Relaxed structures: TaNbC2

In TaNbC2, every Ta atom was replaced by Ti or Hf. Each began in the structure of TaNbC2, and the atoms and the lattice relaxed within its symmetry.

TaNbC2 (P4/mmm), relaxed in revTPSS (VASP):
{"group": "P4/mmm", "cell": {"a": 3.156, "c": 4.454}, "sites": [["C", "1b", 0, 0, 0.5], ["C", "1c", 0.5, 0.5, 0], ["Nb", "1a", 0, 0, 0], ["Ta", "1d", 0.5, 0.5, 0.5]]}

TiNbC2 (P4/mmm), relaxed in PBE (GPAW):
{"group": "P4/mmm", "cell": {"a": 3.125, "c": 4.398}, "sites": [["C", "1b", 0, 0, 0.5], ["C", "1c", 0.5, 0.5, 0], ["Nb", "1a", 0, 0, 0], ["Ti", "1d", 0.5, 0.5, 0.5]]}

TiNbC2 (P4/mmm), relaxed in revTPSS (VASP):
{"group": "P4/mmm", "cell": {"a": 3.117, "c": 4.388}, "sites": [["C", "1b", 0, 0, 0.5], ["C", "1c", 0.5, 0.5, 0], ["Nb", "1a", 0, 0, 0], ["Ti", "1d", 0.5, 0.5, 0.5]]}

HfNbC2 (P4/mmm), relaxed in revTPSS (VASP):
{"group": "P4/mmm", "cell": {"a": 3.214, "c": 4.525}, "sites": [["C", "1b", 0, 0, 0.5], ["C", "1c", 0.5, 0.5, 0], ["Hf", "1d", 0.5, 0.5, 0.5], ["Nb", "1a", 0, 0, 0]]}

HfNbC2 (P4/mmm), held on the lattice of TaNbC2, relaxed in PBE (GPAW):
{"group": "P4/mmm", "cell": {"a": 3.168, "c": 4.473}, "sites": [["C", "1b", 0, 0, 0.5], ["C", "1c", 0.5, 0.5, 0], ["Hf", "1d", 0.5, 0.5, 0.5], ["Nb", "1a", 0, 0, 0]]}

HfNbC2 (P4/mmm), held on the lattice of TaNbC2, relaxed in revTPSS (VASP):
{"group": "P4/mmm", "cell": {"a": 3.156, "c": 4.453}, "sites": [["C", "1b", 0, 0, 0.5], ["C", "1c", 0.5, 0.5, 0], ["Hf", "1d", 0.5, 0.5, 0.5], ["Nb", "1a", 0, 0, 0]]}
